Fe5Co3B8 (Cm)

This crystal was built from FeB (Pnma) by replacing 37.5% of the Fe by Co in an ordered pattern.

Method
We optimised the atoms and lattice with plane-wave PBEsol in VASP, keeping the symmetry. We then ran OFR2 (VASP) on the result. For comparison we relaxed it with the machine-learned potential PET-OMat-S.

Computing times, on virtual CPUs of a shared Intel Xeon server
Method | k-points | One run
PBEsol (VASP) | 6×6×6 | not given
r2SCAN (VASP) | 6×6×6 | not given
OFR2 (VASP) | 6×6×6 | not given
PET-OMat-S | n/a | under 1 s on 1 CPU
PBEsol+DMFT (w2dynamics) | 8×8×6 | 16 min on 16 CPUs
One run is the wall time to compute the 16-atom cell from scratch, at fixed geometry with those k-points, plus any analysis of its bands, orbitals and charges, which differs between methods. DMFT's k-points and times are for primitive cells, which can have fewer atoms, and one run covers its bands and all the iterations of its loop.

OFR2 is an orbital-free form of r2SCAN, made for metals, which takes the density's Laplacian in place of the kinetic energy density. The density of states is a broadened average over interpolated bands, and can be 20% or more from the value at the Fermi level itself. The spins were started parallel, and another order may lie lower.

Properties
Property | PBEsol | PET-OMat-S | OFR2
Formation energy (eV/atom) | −0.446 | −0.357 | n/a
Spin moment per atom (μB) | 0.33 | n/a | 0.35
Volume per atom (Å³) | 7.65 | 7.87 | n/a
Bulk modulus (GPa) | n/a | 270 | n/a
Density of states within 0.4 eV of E_F (states/eV per atom) | 0.73 | n/a | 0.62

It has no band gap in PBEsol, and the states at the Fermi level are mainly Fe d and Co d. Dynamical mean-field theory (PBEsol+DMFT in w2dynamics; U = 7.3 eV and J = 0.88 eV on Co d; U = 6.6 eV and J = 0.82 eV on Fe d) describes the paramagnet at 600 K. Such results depend on U and J. The paramagnet is a metal whose quasiparticles are damped, so its mass enhancement is rough. It has a mass enhancement of 1.9 and unscreened d moments of up to 0.8 μB.

Stability
At 0 K, PET-OMat-S finds no imaginary vibration at the zone centre. Its PBEsol energy of mixing from FeB and CoB in the Pnma structure is +19 meV/atom.

Structure
The crystal is monoclinic (Cm). Its primitive cell in POSCAR format:
Fe5Co3B8
1.0
0.0075 2.9962 3.9206
0.0075 -2.9962 3.9206
5.2121 0 0.0101
B Co Fe
8 3 5
Direct
0.4361 0.1861 0.0355
0.9331 0.6831 0.0357
0.5613 0.8108 0.9667
0.0608 0.3113 0.9667
0.4385 0.6874 0.4626
0.9374 0.1885 0.4626
0.5668 0.3168 0.5356
0.0657 0.8157 0.533
0.1863 0.9363 0.1755
0.6862 0.4362 0.1782
0.8127 0.5627 0.6793
0.815 0.0591 0.8217
0.3091 0.565 0.8217
0.6877 0.9387 0.3234
0.1887 0.4377 0.3234
0.3144 0.0644 0.6784